Relaxed structures: HfTi2VO8

In HfTi2VO8, every Hf atom was replaced by Zr, Nb or Ta. Each began in the structure of HfTi2VO8, and the atoms and the lattice relaxed within its symmetry.

HfTi2VO8 (Cm), spin-polarized, relaxed in r2SCAN (VASP):
{"group": "Cm", "cell": {"a": 12.422, "b": 3.801, "c": 6.623, "beta": 107.04}, "sites": [["Hf", "2a", 0.1025, 0, 0.711], ["O", "2a", 0.0545, 0, 0.3671], ["O", "2a", 0.1292, 0, 0.021], ["O", "2a", 0.1495, 0.5, 0.7117], ["O", "2a", 0.2361, 0.5, 0.3459], ["O", "2a", 0.2667, 0, 0.6479], ["O", "2a", 0.359, 0, 0.2809], ["O", "2a", 0.367, 0.5, 0.9851], ["O", "2a", 0.4343, 0.5, 0.6131], ["Ti", "2a", 0.1966, 0, 0.2931], ["Ti", "2a", 0.397, 0.5, 0.3001], ["V", "2a", 0.3076, 0.5, 0.7232]]}

HfTi2VO8 (Cm), spin-polarized, relaxed in PBEsol (VASP):
{"group": "Cm", "cell": {"a": 12.382, "b": 3.791, "c": 6.603, "beta": 107.16}, "sites": [["Hf", "2a", 0.103, 0, 0.71], ["O", "2a", 0.0542, 0, 0.3667], ["O", "2a", 0.1288, 0, 0.021], ["O", "2a", 0.1502, 0.5, 0.7097], ["O", "2a", 0.2358, 0.5, 0.3483], ["O", "2a", 0.2679, 0, 0.6511], ["O", "2a", 0.3583, 0, 0.281], ["O", "2a", 0.366, 0.5, 0.9852], ["O", "2a", 0.4337, 0.5, 0.6141], ["Ti", "2a", 0.197, 0, 0.2934], ["Ti", "2a", 0.3965, 0.5, 0.2981], ["V", "2a", 0.3086, 0.5, 0.7214]]}

ZrTi2VO8 (Cm), spin-polarized, relaxed in PBEsol (VASP):
{"group": "Cm", "cell": {"a": 12.432, "b": 3.792, "c": 6.626, "beta": 107.18}, "sites": [["O", "2a", 0.0533, 0, 0.3647], ["O", "2a", 0.1289, 0, 0.025], ["O", "2a", 0.1516, 0.5, 0.7083], ["O", "2a", 0.2357, 0.5, 0.3489], ["O", "2a", 0.2685, 0, 0.6492], ["O", "2a", 0.358, 0, 0.2802], ["O", "2a", 0.3655, 0.5, 0.9835], ["O", "2a", 0.4325, 0.5, 0.6116], ["Ti", "2a", 0.1978, 0, 0.2973], ["Ti", "2a", 0.3972, 0.5, 0.297], ["V", "2a", 0.3088, 0.5, 0.7203], ["Zr", "2a", 0.1023, 0, 0.714]]}

NbTi2VO8 (Cm), spin-polarized, relaxed in r2SCAN (VASP):
{"group": "Cm", "cell": {"a": 12.462, "b": 3.792, "c": 6.579, "beta": 107.42}, "sites": [["Nb", "2a", 0.0998, 0, 0.716], ["O", "2a", 0.0591, 0, 0.367], ["O", "2a", 0.1351, 0, 0.0137], ["O", "2a", 0.137, 0.5, 0.7091], ["O", "2a", 0.2388, 0.5, 0.3512], ["O", "2a", 0.2583, 0, 0.6418], ["O", "2a", 0.3614, 0, 0.2974], ["O", "2a", 0.3622, 0.5, 0.9926], ["O", "2a", 0.4457, 0.5, 0.633], ["Ti", "2a", 0.2016, 0, 0.3024], ["Ti", "2a", 0.3984, 0.5, 0.2746], ["V", "2a", 0.3027, 0.5, 0.7013]]}

NbTi2VO8 (Cm), spin-polarized, relaxed in PBEsol (VASP):
{"group": "Cm", "cell": {"a": 12.412, "b": 3.778, "c": 6.527, "beta": 107.34}, "sites": [["Nb", "2a", 0.0997, 0, 0.7128], ["O", "2a", 0.0587, 0, 0.3667], ["O", "2a", 0.1359, 0, 0.0129], ["O", "2a", 0.1382, 0.5, 0.7038], ["O", "2a", 0.2389, 0.5, 0.3523], ["O", "2a", 0.2606, 0, 0.6479], ["O", "2a", 0.36, 0.5, 0.9889], ["O", "2a", 0.362, 0, 0.2978], ["O", "2a", 0.4439, 0.5, 0.6374], ["Ti", "2a", 0.2018, 0, 0.3022], ["Ti", "2a", 0.3976, 0.5, 0.2759], ["V", "2a", 0.3028, 0.5, 0.7016]]}

TaTi2VO8 (Cm), spin-polarized, relaxed in PBEsol (VASP):
{"group": "Cm", "cell": {"a": 12.443, "b": 3.793, "c": 6.517, "beta": 107.33}, "sites": [["O", "2a", 0.0593, 0, 0.3688], ["O", "2a", 0.1363, 0, 0.0126], ["O", "2a", 0.1372, 0.5, 0.7055], ["O", "2a", 0.2385, 0.5, 0.3528], ["O", "2a", 0.2602, 0, 0.6495], ["O", "2a", 0.36, 0.5, 0.9905], ["O", "2a", 0.3613, 0, 0.298], ["O", "2a", 0.4437, 0.5, 0.636], ["Ta", "2a", 0.1003, 0, 0.7084], ["Ti", "2a", 0.2028, 0, 0.2994], ["Ti", "2a", 0.3971, 0.5, 0.2769], ["V", "2a", 0.3033, 0.5, 0.7017]]}
